Computed properties of NaAg2SbCo2O6 (C2/m)

This crystal was derived from Na3SbCo2O6 (C2/m) by replacing 66.7% of the Na by Ag in an ordered pattern.

How was it computed?
We optimised the atoms and lattice with plane-wave PBEsol, keeping the symmetry. For comparison we relaxed it with the machine-learned potential SevenNet-0 and the hybrid HSE06.

Computing times, on virtual CPUs of a shared Intel Xeon server
Method | k-points | One run
PBEsol | 7×7×6 | 2.8 min on 2 CPUs
HSE06 | 7×7×6 | 6.1 min on 16 CPUs
SevenNet-0 | n/a | under 1 s on 1 CPU
PBEsol+DMFT (w2dynamics) | 8×8×6 | not given
One run is the wall time to compute the 12-atom cell from scratch, at fixed geometry with those k-points, plus any analysis of its bands, orbitals and charges, which differs between methods. DMFT's k-points and times are for primitive cells, which can have fewer atoms, and one run covers its bands and all the iterations of its loop.

The cell's proportions changed by 54% as it relaxed. PBEsol often misses the gap of magnetic compounds like this one. Bulk NaAg2SbCo2O6 was computed with parallel spins. At its relaxed geometry under PBEsol, the lower of two antiparallel starts ends within 15 meV per magnetic atom, so the true order is left open.

What does the calculation predict?
Property | Method and value
Formation energy (eV/atom) | PBEsol gives −0.851, HSE06 gives −1.186
Spin moment per atom (μB) | PBEsol gives 0.50, HSE06 gives 0.50
Volume per atom (Å³) | PBEsol gives 12.56, SevenNet-0 gives 13.66, HSE06 gives 12.86
Bulk modulus (GPa) | SevenNet-0 gives 88

It has no band gap in PBEsol, and the states at the Fermi level are mainly Co d. Dynamical mean-field theory (PBEsol+DMFT in w2dynamics; U = 8.1 eV and J = 0.88 eV on Co d; a static U of 8 eV on O p and 2 eV on Sb p) describes the paramagnet at 600 K. Such results depend on U and J, and a gap is typically 0.6 eV off. The paramagnet is an insulator, whose states are 78% Co d just below the gap and 0% just above. It has a gap of about 1.6 eV and unscreened d moments of up to 2.9 μB.

What is known of its stability?
At 0 K, PBEsol finds no imaginary vibration at the zone centre.

Where are the atoms?
{"space_group": "C2/m (No. 12)", "abc_angstrom": [5.418, 9.08, 6.159], "angles": [90, 95.73, 90], "sites": [["O", "4i", 0.166, 0, 0.3336], ["O", "8j", 0.139, 0.3353, 0.3256], ["Na", "2a", 0, 0, 0], ["Ag", "4g", 0, 0.3338, 0], ["Co", "4h", 0, 0.1573, 0.5], ["Sb", "2d", 0, 0.5, 0.5]]}